Relaxed structures: CaNiGa6

One point defect at a time was put into CaNiGa6: Ga vacancy (5-fold site); Ga vacancy (9-fold site). The perfect cell has 32 atoms. Its lattice was held, and the atoms relaxed.

CaNiGa6 (P4/mmm), relaxed in r2SCAN+rVV10:
{"group": "P4/mmm", "cell": {"a": 4.169, "c": 8.005}, "sites": [["Ca", "1a", 0, 0, 0], ["Ga", "2h", 0.5, 0.5, 0.1499], ["Ga", "4i", 0, 0.5, 0.337], ["Ni", "1b", 0, 0, 0.5]]}

A neutral Ga vacancy (5-fold site) in CaNiGa6 (P4/mmm), 32-atom cell, relaxed in r2SCAN:
{"group": "I4mm", "cell": {"a": 8.377, "c": 16.054}, "sites": [["Ca", "8c", 0.249, 0.249, 0.2516], ["Ga", "2a", 0, 0, 0.1893], ["Ga", "2a", 0, 0, 0.6747], ["Ga", "2a", 0, 0, 0.8251], ["Ga", "4b", 0, 0.5, 0.1748], ["Ga", "4b", 0, 0.5, 0.3267], ["Ga", "8d", 0, 0.2331, 0.4145], ["Ga", "8d", 0, 0.2422, 0.0817], ["Ga", "8d", 0, 0.2504, 0.9187], ["Ga", "8d", 0, 0.252, 0.5805], ["Ni", "8c", 0.2485, 0.2485, 0.4989]]}

A neutral Ga vacancy (5-fold site) in CaNiGa6 (P4/mmm), 32-atom cell, relaxed in PBEsol:
{"group": "I4mm", "cell": {"a": 8.317, "c": 16.1}, "sites": [["Ca", "8c", 0.2496, 0.2496, 0.7516], ["Ga", "2a", 0, 0, 0.1948], ["Ga", "2a", 0, 0, 0.6746], ["Ga", "2a", 0, 0, 0.8247], ["Ga", "4b", 0, 0.5, 0.175], ["Ga", "4b", 0, 0.5, 0.326], ["Ga", "8d", 0, 0.2328, 0.4131], ["Ga", "8d", 0, 0.2408, 0.0827], ["Ga", "8d", 0, 0.2509, 0.9189], ["Ga", "8d", 0, 0.2523, 0.5797], ["Ni", "8c", 0.2488, 0.2488, 0.4988]]}

A neutral Ga vacancy (9-fold site) in CaNiGa6 (P4/mmm), 32-atom cell, relaxed in r2SCAN:
{"group": "Imm2", "cell": {"a": 8.377, "b": 8.377, "c": 16.054}, "sites": [["Ca", "4c", 0.2422, 0.5, 0.7471], ["Ca", "4c", 0.244, 0.5, 0.2536], ["Ga", "2a", 0, 0, 0.0814], ["Ga", "2a", 0, 0, 0.5598], ["Ga", "2a", 0, 0, 0.9178], ["Ga", "2b", 0, 0.5, 0.0851], ["Ga", "2b", 0, 0.5, 0.4157], ["Ga", "2b", 0, 0.5, 0.581], ["Ga", "2b", 0, 0.5, 0.9171], ["Ga", "4d", 0, 0.2209, 0.3321], ["Ga", "4d", 0, 0.2395, 0.6734], ["Ga", "4d", 0, 0.2485, 0.8244], ["Ga", "4d", 0, 0.2489, 0.1792], ["Ga", "8e", 0.2478, 0.244, 0.4189], ["Ga", "8e", 0.2497, 0.25, 0.0814], ["Ni", "4c", 0.2382, 0.5, 0.0027], ["Ni", "4c", 0.2498, 0.5, 0.4986]]}

A neutral Ga vacancy (9-fold site) in CaNiGa6 (P4/mmm), 32-atom cell, relaxed in PBEsol:
{"group": "Imm2", "cell": {"a": 8.317, "b": 8.317, "c": 16.1}, "sites": [["Ca", "4c", 0.236, 0, 0.7416], ["Ca", "4c", 0.2408, 0, 0.2571], ["Ga", "2a", 0, 0, 0.0878], ["Ga", "2a", 0, 0, 0.415], ["Ga", "2a", 0, 0, 0.5806], ["Ga", "2a", 0, 0, 0.9156], ["Ga", "2b", 0, 0.5, 0.0821], ["Ga", "2b", 0, 0.5, 0.5529], ["Ga", "2b", 0, 0.5, 0.9179], ["Ga", "4d", 0, 0.2519, 0.1837], ["Ga", "4d", 0, 0.252, 0.8225], ["Ga", "4d", 0, 0.268, 0.6718], ["Ga", "4d", 0, 0.3171, 0.3366], ["Ga", "8e", 0.246, 0.2498, 0.0817], ["Ga", "8e", 0.249, 0.255, 0.4187], ["Ni", "4c", 0.2346, 0, 0.0023], ["Ni", "4c", 0.2499, 0, 0.4985]]}

A neutral Ga vacancy (9-fold site) in CaNiGa6 (P4/mmm), 32-atom cell, relaxed in r2SCAN+rVV10:
{"group": "Imm2", "cell": {"a": 8.337, "b": 8.337, "c": 16.01}, "sites": [["Ca", "4c", 0.2416, 0, 0.7465], ["Ca", "4c", 0.2436, 0, 0.2538], ["Ga", "2a", 0, 0, 0.0853], ["Ga", "2a", 0, 0, 0.4154], ["Ga", "2a", 0, 0, 0.5809], ["Ga", "2a", 0, 0, 0.9168], ["Ga", "2b", 0, 0.5, 0.0816], ["Ga", "2b", 0, 0.5, 0.5598], ["Ga", "2b", 0, 0.5, 0.9177], ["Ga", "4d", 0, 0.2511, 0.1798], ["Ga", "4d", 0, 0.2517, 0.8241], ["Ga", "4d", 0, 0.2611, 0.6734], ["Ga", "4d", 0, 0.2833, 0.3327], ["Ga", "8e", 0.2481, 0.2557, 0.4188], ["Ga", "8e", 0.2492, 0.2499, 0.0816], ["Ni", "4c", 0.2382, 0, 0.0024], ["Ni", "4c", 0.2499, 0, 0.4986]]}
